Relaxed structures: WReO6

Shear strain was applied to WReO6 between [001] and [100]. The strain is the decrease of the right angle between them, in hundredths of a radian. Only the atoms relaxed in the strained cells.

WReO6 (P4/mmm), +1.2% shear strain between [001] and [100], relaxed in PBE (VASP):
{"group": "P2/m", "cell": {"a": 3.814, "b": 3.814, "c": 7.631, "beta": 90.69}, "sites": [["O", "1b", 0, 0.5, 0], ["O", "1d", 0.5, 0, 0], ["O", "1f", 0, 0.5, 0.5], ["O", "1g", 0.5, 0, 0.5], ["O", "2m", 0.0003, 0, 0.2473], ["Re", "1a", 0, 0, 0], ["W", "1c", 0, 0, 0.5]]}

WReO6 (P4/mmm), +2.4% shear strain between [001] and [100], relaxed in PBE (VASP):
{"group": "P2/m", "cell": {"a": 3.814, "b": 3.814, "c": 7.632, "beta": 91.38}, "sites": [["O", "1b", 0, 0.5, 0], ["O", "1d", 0.5, 0, 0], ["O", "1f", 0, 0.5, 0.5], ["O", "1g", 0.5, 0, 0.5], ["O", "2m", 0.0007, 0, 0.2473], ["Re", "1a", 0, 0, 0], ["W", "1c", 0, 0, 0.5]]}

WReO6 (P4/mmm), +3.6% shear strain between [001] and [100], relaxed in PBE (VASP):
{"group": "P2/m", "cell": {"a": 3.814, "b": 3.814, "c": 7.632, "beta": 92.06}, "sites": [["O", "1b", 0, 0.5, 0], ["O", "1d", 0.5, 0, 0], ["O", "1f", 0, 0.5, 0.5], ["O", "1g", 0.5, 0, 0.5], ["O", "2m", 0.001, 0, 0.2473], ["Re", "1a", 0, 0, 0], ["W", "1c", 0, 0, 0.5]]}
